Monoclinic MgTi2S2Se2 from first principles

This crystal was built from FeTi2S2Se2 (C2/m; itself made from FeTi2S4 by substitution) by replacing Fe by Mg.

Method
The geometry is from PBEsol (420 eV cutoff) under symmetry constraints. Values from the machine-learned potential SevenNet-0 follow a separate relaxation.

Computing times, on virtual CPUs of a shared Intel Xeon (Granite Rapids) server
Method | k-points | One run
PBEsol | 11×11×7 | 2.6 min on 2 CPUs
r2SCAN+rVV10 | 11×11×7 | 2.1 min on 2 CPUs
HSE06 | 6×6×4 | 5.3 min on 2 CPUs
SevenNet-0 | n/a | under 1 s on 1 CPU
One run is the wall time to compute the 7-atom cell from scratch, at fixed geometry with those k-points, plus any analysis of its bands, orbitals and charges, which differs between methods.

The density of states is a broadened average over interpolated bands, and can be 20% or more from the value at the Fermi level itself. The formation energy's elemental references include the S8 molecule.

Structure
data_MgTi2S2Se2
_symmetry_space_group_name_H-M 'C2/m'
_symmetry_Int_Tables_number 12
_cell_length_a 13.548
_cell_length_b 3.454
_cell_length_c 5.998
_cell_angle_alpha 90
_cell_angle_beta 113.05
_cell_angle_gamma 90
loop_
_atom_site_label
_atom_site_fract_x
_atom_site_fract_y
_atom_site_fract_z
S1 0.3633 0 0.0182
Ti1 0.253 0 0.2606
Mg1 0 0 0
Se1 0.1201 0 0.4708

Stability
At 0 K, SevenNet-0 finds no imaginary vibration in a supercell of 56 atoms.

Properties
Formation energy (eV/atom): PBEsol gives −1.341, SevenNet-0 gives −1.300
Volume per atom (Å³): PBEsol gives 18.45, SevenNet-0 gives 19.25
Bulk modulus (GPa): SevenNet-0 gives 61
Density of states at E_F (states/eV per atom): PBEsol gives 0.62

It has no band gap in PBEsol, and the states at the Fermi level are mainly Ti d.